Relaxed structures: Y5Ag

Films of Y5Ag with (110) faces were cut to different thicknesses. Each has the bulk's composition, and bare surfaces. The in-plane lattice was held at the bulk's, and all atoms relaxed.

Y5Ag (P4/mmm), relaxed in r2SCAN+D3(BJ)+SOC:
{"group": "P4/mmm", "cell": {"a": 3.547, "c": 14.158}, "sites": [["Ag", "1d", 0.5, 0.5, 0.5], ["Y", "1a", 0, 0, 0], ["Y", "2g", 0, 0, 0.3693], ["Y", "2h", 0.5, 0.5, 0.1816]]}

The (110) surface of Y5Ag (P4/mmm), 5.0 Å film, relaxed in r2SCAN:
12
Lattice="14.2606 0 0 0 5.0527 0 0 0 15.4908" pbc="T T F"
Y 5.296 2.526 6.542
Y 8.965 2.526 6.542
Ag 7.13 0 6.649
Y 0 2.526 6.589
Y 2.672 0 6.673
Y 11.589 0 6.673
Y 2.672 2.526 8.818
Ag 7.13 2.526 8.842
Y 11.589 2.526 8.818
Y 0 0 8.902
Y 5.296 0 8.949
Y 8.965 0 8.949

The (110) surface of Y5Ag (P4/mmm), 5.0 Å film, relaxed in PBEsol:
12
Lattice="13.7518 0 0 0 4.9785 0 0 0 15.4908" pbc="T T F"
Y 0 2.489 6.59
Y 5.036 2.489 6.553
Y 8.715 2.489 6.553
Y 2.514 0 6.662
Ag 6.876 0 6.686
Y 11.238 0 6.662
Y 2.514 2.489 8.829
Ag 6.876 2.489 8.805
Y 11.238 2.489 8.829
Y 0 0 8.901
Y 5.036 0 8.938
Y 8.715 0 8.938

The (110) surface of Y5Ag (P4/mmm), 5.0 Å film, relaxed in r2SCAN+D3(BJ)+SOC:
12
Lattice="14.1607 0 0 0 5.0156 0 0 0 15.4908" pbc="T T F"
Y 5.256 2.508 6.526
Y 8.904 2.508 6.526
Y 0 2.508 6.576
Y 2.652 0 6.673
Ag 7.08 0 6.659
Y 11.509 0 6.673
Y 2.652 2.508 8.818
Ag 7.08 2.508 8.832
Y 11.509 2.508 8.818
Y 0 0 8.914
Y 5.256 0 8.965
Y 8.904 0 8.965

The (110) surface of Y5Ag (P4/mmm), 7.5 Å film, relaxed in r2SCAN:
18
Lattice="14.2606 0 0 0 5.0527 0 0 0 17.9816" pbc="T T F"
Ag 7.13 0 6.611
Y 0 2.526 6.612
Y 5.319 2.526 6.579
Y 8.941 2.526 6.579
Y 2.622 0 6.681
Y 11.639 0 6.681
Y 0 0 8.991
Y 5.203 0 8.991
Y 9.058 0 8.991
Y 2.702 2.526 8.991
Ag 7.13 2.526 8.991
Y 11.559 2.526 8.991
Y 2.622 0 11.301
Y 11.639 0 11.301
Ag 7.13 0 11.371
Y 0 2.526 11.37
Y 5.319 2.526 11.402
Y 8.941 2.526 11.402

The (110) surface of Y5Ag (P4/mmm), 7.5 Å film, relaxed in PBEsol:
18
Lattice="13.7518 0 0 0 4.9785 0 0 0 17.9816" pbc="T T F"
Y 0 2.489 6.623
Y 5.093 2.489 6.602
Y 8.659 2.489 6.602
Y 2.487 0 6.679
Ag 6.876 0 6.658
Y 11.265 0 6.679
Y 0 0 8.991
Y 4.946 0 8.991
Y 8.806 0 8.991
Y 2.551 2.489 8.991
Ag 6.876 2.489 8.991
Y 11.201 2.489 8.991
Y 2.487 0 11.302
Ag 6.876 0 11.324
Y 11.265 0 11.302
Y 0 2.489 11.359
Y 5.093 2.489 11.379
Y 8.659 2.489 11.379

The (110) surface of Y5Ag (P4/mmm), 7.5 Å film, relaxed in r2SCAN+D3(BJ)+SOC:
18
Lattice="14.1607 0 0 0 5.0156 0 0 0 17.9816" pbc="T T F"
Ag 7.08 0 6.623
Y 0 2.508 6.587
Y 5.279 2.508 6.57
Y 8.882 2.508 6.57
Y 2.599 0 6.67
Y 11.562 0 6.67
Y 0 0 8.991
Y 5.153 0 8.991
Y 9.008 0 8.991
Y 2.671 2.508 8.991
Ag 7.08 2.508 8.991
Y 11.49 2.508 8.991
Y 2.599 0 11.312
Y 11.562 0 11.312
Ag 7.08 0 11.358
Y 0 2.508 11.395
Y 5.279 2.508 11.412
Y 8.882 2.508 11.412

The (110) surface of Y5Ag (P4/mmm), 10.0 Å film, relaxed in r2SCAN:
24
Lattice="14.2606 0 0 0 5.0527 0 0 0 20.4724" pbc="T T F"
Y 2.62 0 6.616
Ag 7.13 0 6.613
Y 11.64 0 6.616
Y 0 2.526 6.644
Y 5.315 2.526 6.568
Y 8.946 2.526 6.568
Y 2.638 2.526 8.921
Y 11.623 2.526 8.921
Y 0 0 8.963
Y 5.235 0 8.977
Y 9.026 0 8.977
Ag 7.13 2.526 8.961
Ag 7.13 0 11.511
Y 0 2.526 11.51
Y 5.235 2.526 11.496
Y 9.026 2.526 11.496
Y 2.638 0 11.552
Y 11.623 0 11.552
Y 0 0 13.829
Y 5.315 0 13.905
Y 8.946 0 13.905
Y 2.62 2.526 13.856
Ag 7.13 2.526 13.859
Y 11.64 2.526 13.856

The (110) surface of Y5Ag (P4/mmm), 10.0 Å film, relaxed in PBEsol:
24
Lattice="13.7518 0 0 0 4.9785 0 0 0 20.4724" pbc="T T F"
Y 5.093 2.489 6.596
Y 8.659 2.489 6.596
Y 2.498 0 6.651
Ag 6.876 0 6.652
Y 11.254 0 6.651
Y 0 2.489 6.673
Y 2.523 2.489 8.937
Y 11.229 2.489 8.937
Y 0 0 8.989
Y 4.996 0 8.998
Y 8.756 0 8.998
Ag 6.876 2.489 8.967
Y 2.523 0 11.535
Ag 6.876 0 11.505
Y 11.229 0 11.535
Y 0 2.489 11.484
Y 4.996 2.489 11.474
Y 8.756 2.489 11.474
Y 0 0 13.8
Y 2.498 2.489 13.821
Ag 6.876 2.489 13.821
Y 11.254 2.489 13.821
Y 5.093 0 13.877
Y 8.659 0 13.877

The (110) surface of Y5Ag (P4/mmm), 10.0 Å film, relaxed in r2SCAN+D3(BJ)+SOC:
24
Lattice="14.1607 0 0 0 5.0156 0 0 0 20.4724" pbc="T T F"
Y 2.601 0 6.61
Ag 7.08 0 6.623
Y 11.559 0 6.61
Y 0 2.508 6.638
Y 5.277 2.508 6.564
Y 8.884 2.508 6.564
Y 2.616 2.508 8.923
Y 11.544 2.508 8.923
Y 0 0 8.965
Y 5.188 0 8.981
Y 8.973 0 8.981
Ag 7.08 2.508 8.968
Y 2.616 0 11.55
Ag 7.08 0 11.505
Y 11.544 0 11.55
Y 0 2.508 11.507
Y 5.188 2.508 11.491
Y 8.973 2.508 11.491
Y 0 0 13.835
Ag 7.08 2.508 13.849
Y 5.277 0 13.909
Y 8.884 0 13.909
Y 2.601 2.508 13.862
Y 11.559 2.508 13.862
